Trigonal VFe2 from first principles

This crystal was modelled from VCr2 (P-3m1; itself made from Cr by substitution) by replacing Cr by Fe.

How was it computed?
We optimised the atoms and lattice with plane-wave PBEsol in VASP, keeping the symmetry. We then ran revTPSS (VASP) on the result. For comparison we relaxed it with the machine-learned potential PET-OMat-S.

Computing times, on virtual CPUs of a shared server
Method | k-points | One run
PBEsol (VASP) | 16×16×7 | 3 min on 1 CPU
revTPSS (VASP) | 16×16×7 | 74 min on 1 CPU
PET-OMat-S | n/a | under 1 s on 1 CPU
One run is the wall time to compute the 3-atom cell from scratch, at fixed geometry with those k-points, plus any analysis of its bands, orbitals and charges, which differs between methods.

A machine-learned potential finds that this structure, once disturbed, distorts and gains at least 172 meV per atom. The density of states is a broadened average over interpolated bands, and can be 20% or more from the value at the Fermi level itself. The Fermi velocity is from interpolated bands, which at times puts it 10 to 20% too low. Bulk VFe2 was computed with parallel spins. At its relaxed geometry under PBEsol, the lower of two antiparallel starts ends within 15 meV per magnetic atom, so the true order is left open.

Where are the atoms?
The crystal is trigonal (P-3m1). Its primitive cell in POSCAR format:
VFe2
1.0
2.4869 0 0
-1.2435 2.1537 0
0 0 6.1783
V Fe
1 2
Direct
0 0 0
0.6667 0.3333 0.3442
0.3333 0.6667 0.6558

What does the calculation predict?
Formation energy (eV/atom): PBEsol gives 0.076, PET-OMat-S gives 0.112
Spin moment per atom (μB): PBEsol gives 0.58, revTPSS gives 0.70
Volume per atom (Å³): PBEsol gives 11.03, PET-OMat-S gives 11.54
Density of states at E_F (states/eV per atom): PBEsol gives 1.36, revTPSS gives 1.15
Mean Fermi velocity (10⁵ m/s): PBEsol gives 2.7, revTPSS gives 3.0

It has no band gap in PBEsol, and the states at the Fermi level are mainly Fe d and V d.

What is known of its stability?
At 0 K, PET-OMat-S finds it unstable, with imaginary vibration in a supercell of 48 atoms (down to 47i cm⁻¹). In PBEsol it is unstable against its elements.